Computed properties of Sc2GaAl2P5 (Imm2)

This crystal was built from In2GaAl2N5 (Imm2; itself made from AlN by substitution) by replacing In by Sc, then replacing N by P.

How was it computed?
We optimised the atoms and lattice with plane-wave PBEsol in VASP, keeping the symmetry. We then ran PBE (Quantum ESPRESSO) on the result. For comparison we relaxed it with the machine-learned potential SevenNet-0.

Computing times, on virtual CPUs of a shared server
Method | k-points | One run
PBEsol (VASP) | 7×7×7 | not given
PBE (Quantum ESPRESSO) | 7×7×7 | 5.8 min on 6 CPUs
SevenNet-0 | n/a | 1 s on 1 CPU
One run is the wall time to compute the 10-atom cell from scratch, at fixed geometry with those k-points, plus any analysis of its bands, orbitals and charges, which differs between methods.

The formation energy's elemental references include orthorhombic P.

Where are the atoms?
{"space_group": "Imm2 (No. 44)", "abc_angstrom": [3.919, 20.633, 5.483], "angles": [90, 90, 90], "sites": [["P", "4d", 0, 0.4075, 0.2588], ["P", "2a", 0, 0, 0.263], ["P", "4d", 0, 0.192, 0.2196], ["Al", "4d", 0, 0.0918, 0.0027], ["Ga", "2b", 0, 0.5, 0.0064], ["Sc", "4d", 0, 0.3023, 0.0092]]}

What is known of its stability?
At 0 K, SevenNet-0 finds no imaginary vibration in a supercell of 80 atoms.

What does the calculation predict?
Property | Method and value
Band gap (eV) | PBEsol gives 1.06, PBE gives 1.16
Formation energy (eV/atom) | PBEsol gives −0.636, SevenNet-0 gives −0.706
Volume per atom (Å³) | PBEsol gives 22.17, SevenNet-0 gives 22.92
Bulk modulus (GPa) | SevenNet-0 gives 73
Harmonic-mean electron mass (m_e) | PBEsol gives 0.843
Harmonic-mean hole mass (m_e) | PBEsol gives 0.51

In PBEsol the gap is direct; the valence edge is mainly P p.